Orthorhombic SnGePI from first principles

The starting structure is that of GeSe (Pnma), with Se replaced by equal parts of P and I and half of the Ge replaced by Sn in one ordered arrangement.

Structure relaxed by rev-vdW-DF2 in the program VASP. Also run on that structure: the hybrid HSE06@PBE (GPAW), GLLB-SC (GPAW) and LDA (GPAW).

Computing times, on virtual CPUs of a shared server
Method | k-points | One run
rev-vdW-DF2 (VASP) | 6×2×5 | not given
LDA (GPAW) | 6×2×5 | 2 min on 2 CPUs
GLLB-SC (GPAW) | 6×2×5 | 79 s on 2 CPUs
HSE06@PBE (GPAW) | 4×1×3 | 51 s on 2 CPUs
One run is the wall time to compute the 8-atom cell from scratch, at fixed geometry with those k-points, plus any analysis of its bands, orbitals and charges, which differs between methods.

The HSE06@PBE k-mesh misses a band edge, which was reached by a step of 0.16 eV along the rev-vdW-DF2 bands. Spin-orbit coupling is left out of the properties listed below, though the crystal holds I. The formation energy's elemental references include the I2 molecule and orthorhombic P.

The crystal is orthorhombic (Pmn21). Its primitive cell in extended XYZ format, in Å:
8
Lattice="3.9603 0 0 0 12.1579 0 0 0 4.6059" pbc="T T T"
P 0 11.084 2.365
P 1.98 1.074 0.062
Ge 1.98 10.974 3.846
Ge 0 1.184 1.543
Sn 0 9.003 0.612
Sn 1.98 3.155 2.915
I 1.98 7.478 2.39
I 0 4.68 0.087

Sn has 2 Ge at 3.11, 2 I at 3.07 and 1 P at 2.72 Å.

Property | Method and value
Band gap (eV) | rev-vdW-DF2 gives 0.88, HSE06@PBE gives 1.31, GLLB-SC gives 1.50, LDA gives 0.82
Formation energy (eV/atom) | rev-vdW-DF2 gives −0.300
Volume per atom (Å³) | rev-vdW-DF2 gives 27.72
Harmonic-mean electron mass (m_e) | LDA gives 0.257
Harmonic-mean hole mass (m_e) | GLLB-SC gives 0.68, LDA gives 0.70
Highest TO phonon at Γ (cm⁻¹) | rev-vdW-DF2 gives 337

In rev-vdW-DF2 the gap is indirect.

At 0 K, rev-vdW-DF2 finds no imaginary vibration at the zone centre.